Trigonal Y6CoO12 from first principles

This crystal was built from Sc6IrO12 (R-3) by replacing Ir by Co, then replacing Sc by Y.

Structure relaxed by r2SCAN in a DFT program. Relaxed separately: PBEsol and the machine-learned potential SevenNet-l3i5.

Computing times, on virtual CPUs of a shared AMD EPYC server
Method | k-points | One run
r2SCAN | 5×5×5 | 3.1 min on 1 CPU
PBEsol | 5×5×5 | 96 s on 1 CPU
HSE06 | 5×5×5 | 1.7 min on 12 CPUs
SevenNet-l3i5 | n/a | 1.1 s on 1 CPU
One run is the wall time to compute the 19-atom cell from scratch, at fixed geometry with those k-points, plus any analysis of its bands, orbitals and charges, which differs between methods.

The spins were started parallel, and another order may lie lower. A review of the runs doubts the band gap from HSE06, as the run may have ended in a false, metastable or unconverged electronic or spin state.

data_Y6CoO12
_symmetry_space_group_name_H-M 'R-3'
_symmetry_Int_Tables_number 148
_cell_length_a 9.638
_cell_length_b 9.638
_cell_length_c 9.272
_cell_angle_alpha 90
_cell_angle_beta 90
_cell_angle_gamma 120
loop_
_atom_site_label
_atom_site_fract_x
_atom_site_fract_y
_atom_site_fract_z
O1 0.1842 0.0457 0.1076
O2 0.1073 0.6302 0.07
Y1 0.1228 0.4066 0.0182
Co1 0 0 0

Y has 7 O at 2.18 to 2.51 Å; Co has 6 O at 1.89 Å.

Property | Method and value
Formation energy (eV/atom) | r2SCAN gives −3.157, PBEsol gives −2.972
Spin moment per atom (μB) | r2SCAN gives 0.16, PBEsol gives 0.16
Volume per atom (Å³) | r2SCAN gives 13.09, PBEsol gives 12.85, SevenNet-l3i5 gives 13.63
Bulk modulus (GPa) | PBEsol gives 153
Shear modulus (GPa) | PBEsol gives 54
Debye temperature from elasticity (K) | PBEsol gives 454
Highest TO phonon at Γ (cm⁻¹) | r2SCAN gives 600, PBEsol gives 596, SevenNet-l3i5 gives 583

It has no band gap in r2SCAN. It has none in HSE06 either. PBEsol+DMFT in the program w2dynamics has no result, as its Monte Carlo chains stayed in different states.

At 0 K, r2SCAN finds no imaginary vibration at the zone centre, though SevenNet-l3i5 finds it unstable against strain.